Relaxed structures: Hg3Zn4Se7

In Hg3Zn4Se7, a fraction x of the Zn atoms was replaced by Mg. Every composition used one cell of 14 atoms with 4 of these sites, and the atoms and the lattice relaxed.

Hg3Zn4Se7 (R3), relaxed in PBEsol:
{"group": "R3", "cell": {"a": 10.917, "c": 10.12}, "sites": [["Hg", "9b", 0.0543, 0.8108, 0.9526], ["Se", "3a", 0, 0, 0.0577], ["Se", "9b", 0.045, 0.8191, 0.6918], ["Se", "9b", 0.1346, 0.4395, 0.0392], ["Zn", "3a", 0, 0, 0.298], ["Zn", "9b", 0.1442, 0.4311, 0.2812]]}

Hg3Zn4Se7 (R3), relaxed in r2SCAN:
{"group": "R3", "cell": {"a": 10.989, "c": 10.191}, "sites": [["Hg", "9b", 0.055, 0.8112, 0.9523], ["Se", "3a", 0, 0, 0.0585], ["Se", "9b", 0.045, 0.8193, 0.6914], ["Se", "9b", 0.1343, 0.4399, 0.0395], ["Zn", "3a", 0, 0, 0.2982], ["Zn", "9b", 0.1444, 0.4313, 0.2812]]}

Hg3MgZn3Se7 (P1), relaxed in PBEsol:
14
Lattice="5.4906 3.1746 3.4138 -5.4647 3.1817 3.3653 0.0191 -6.388 3.4192" pbc="T T T"
Se 0.017 0.016 0.571
Hg 0.755 -4.07 2.895
Hg -3.841 1.358 2.931
Zn 0.021 -0.029 3.008
Hg 3.122 2.672 2.959
Se -0.915 -2.181 3.701
Se 2.34 0.281 3.787
Se -1.395 1.794 3.842
Zn 2.356 0.437 6.237
Mg -0.753 -2.296 6.27
Zn -1.535 1.786 6.29
Se 0.769 2.134 7.034
Se 1.593 -1.704 7.118
Se -2.252 -0.397 7.097

Hg3MgZn3Se7 (P1), relaxed in r2SCAN:
14
Lattice="5.5246 3.1936 3.4339 -5.5007 3.201 3.3883 0.0183 -6.4244 3.439" pbc="T T T"
Se 0.018 0.016 0.583
Hg 0.753 -4.088 2.907
Hg -3.862 1.368 2.946
Zn 0.017 -0.026 3.031
Hg 3.143 2.681 2.977
Se -0.926 -2.189 3.74
Se 2.354 0.274 3.815
Se -1.398 1.819 3.862
Mg -0.759 -2.301 6.311
Zn 2.371 0.438 6.28
Zn -1.547 1.793 6.325
Se -2.263 -0.403 7.134
Se 0.77 2.145 7.072
Se 1.593 -1.715 7.15

Hg3Mg2Zn2Se7 (P1), relaxed in PBEsol:
14
Lattice="5.5551 3.2115 3.4201 -5.5626 3.1937 3.4488 -0.0191 -6.3714 3.4028" pbc="T T T"
Se -0.014 -0.011 0.557
Hg -3.934 1.388 2.945
Hg 3.156 2.7 2.94
Hg 0.763 -4.05 2.998
Zn -0.013 0.028 2.999
Se -1.444 1.891 3.712
Se 2.28 0.345 3.781
Se -0.846 -2.125 3.854
Zn -0.792 -2.263 6.303
Mg 2.367 0.499 6.347
Mg -1.612 1.832 6.285
Se 1.461 -1.776 7.123
Se -2.27 -0.506 7.144
Se 0.732 2.26 7.212

Hg3Mg2Zn2Se7 (P1), relaxed in r2SCAN:
14
Lattice="5.5848 3.2273 3.4372 -5.5952 3.2123 3.468 -0.0182 -6.4077 3.4228" pbc="T T T"
Se -0.015 -0.012 0.57
Hg 3.169 2.71 2.947
Hg 0.762 -4.071 3.011
Zn -0.012 0.026 3.024
Hg -3.949 1.399 2.961
Se 2.3 0.334 3.807
Se -1.445 1.904 3.751
Se -0.87 -2.139 3.873
Zn -0.796 -2.276 6.337
Mg -1.618 1.843 6.327
Mg 2.372 0.499 6.377
Se 1.47 -1.778 7.155
Se -2.281 -0.501 7.172
Se 0.734 2.261 7.237

Hg3Mg3ZnSe7 (R3), relaxed in PBEsol:
{"group": "R3", "cell": {"a": 11.173, "c": 10.345}, "sites": [["Hg", "9b", 0.0514, 0.8103, 0.9559], ["Mg", "9b", 0.1444, 0.4264, 0.2812], ["Se", "3a", 0, 0, 0.0525], ["Se", "9b", 0.0496, 0.8169, 0.6995], ["Se", "9b", 0.1468, 0.4432, 0.0328], ["Zn", "3a", 0, 0, 0.2891]]}

Hg3Mg3ZnSe7 (R3), relaxed in r2SCAN:
{"group": "R3", "cell": {"a": 11.229, "c": 10.395}, "sites": [["Hg", "9b", 0.0521, 0.8105, 0.9555], ["Mg", "9b", 0.1444, 0.4269, 0.2813], ["Se", "3a", 0, 0, 0.0537], ["Se", "9b", 0.0492, 0.8175, 0.6981], ["Se", "9b", 0.1452, 0.4433, 0.0337], ["Zn", "3a", 0, 0, 0.2903]]}

Hg3Mg4Se7 (R3), relaxed in PBEsol:
{"group": "R3", "cell": {"a": 11.257, "c": 10.423}, "sites": [["Hg", "9b", 0.0495, 0.8091, 0.9519], ["Mg", "3a", 0, 0, 0.2898], ["Mg", "9b", 0.1413, 0.4267, 0.2848], ["Se", "3a", 0, 0, 0.043], ["Se", "9b", 0.0465, 0.8143, 0.6976], ["Se", "9b", 0.1412, 0.4337, 0.0381]]}

Hg3Mg4Se7 (R3), relaxed in r2SCAN:
{"group": "R3", "cell": {"a": 11.306, "c": 10.469}, "sites": [["Hg", "9b", 0.0502, 0.8093, 0.9518], ["Mg", "3a", 0, 0, 0.2911], ["Mg", "9b", 0.1415, 0.427, 0.2844], ["Se", "3a", 0, 0, 0.0454], ["Se", "9b", 0.0463, 0.8152, 0.6965], ["Se", "9b", 0.1402, 0.4348, 0.0385]]}
